Crystal record: CaLaAlS4 (P21/m)

CaLaAlS4 was modelled from BaLaAlS4 (P21/m) by replacing Ba by Ca.

r2SCAN: meta-GGA DFT (VASP), gave the structure
HSE06: hybrid DFT (VASP), at the r2SCAN geometry
PBEsol: plane-wave DFT (VASP), relaxed for itself

Computing times, on virtual CPUs of a shared Intel Xeon server
Method | k-points | One run
r2SCAN (VASP) | 4×4×3 | 2.5 min on 8 CPUs
PBEsol (VASP) | 4×4×3 | 2.7 min on 4 CPUs
MS2 (VASP) | 4×4×3 | 12 min on 2 CPUs
M11 (VASP) | 2×2×2 | 5.3 min on 16 CPUs
HSE06 (VASP) | 2×2×2 | 3.1 min on 16 CPUs
One run is the wall time to compute the 14-atom cell from scratch, at fixed geometry with those k-points, plus any analysis of its bands, orbitals and charges, which differs between methods.

A machine-learned potential finds that this structure, once disturbed, distorts and gains at least 14 meV per atom. The formation energy's elemental references include the S8 molecule.

data_CaLaAlS4
_symmetry_space_group_name_H-M 'P21/m'
_symmetry_Int_Tables_number 11
_cell_length_a 6.599
_cell_length_b 6.661
_cell_length_c 7.863
_cell_angle_alpha 90
_cell_angle_beta 107.42
_cell_angle_gamma 90
loop_
_atom_site_label
_atom_site_fract_x
_atom_site_fract_y
_atom_site_fract_z
Al1 0.2599 0.75 0.2001
S1 0.0575 0.75 0.3782
S2 0.9233 0.25 0.0896
S3 0.4934 0.0024 0.2572
Ca1 0.2432 0.25 0.4347
La1 0.2821 0.25 0.9461

At 0 K, the machine-learned potential PET-MAD-S 1.6 finds it unstable, with imaginary vibration at the zone centre (down to 70i cm⁻¹).

Property | r2SCAN | HSE06 | PBEsol
Band gap (eV) | 2.05 | 2.54 | 1.38
Formation energy (eV/atom) | −2.030 | n/a | −1.776
Volume per atom (Å³) | 23.55 | n/a | 22.57
Harmonic-mean electron mass (m_e) | 0.590 | n/a | 0.537

In r2SCAN the gap is indirect; the valence edge is mainly S p; the conduction edge is mainly La d and Ca d. M11 typically makes a semiconductor's gap 4.2 eV too wide. The hybrid M11 in the program VASP disagrees on the band gap, giving 7.29 eV.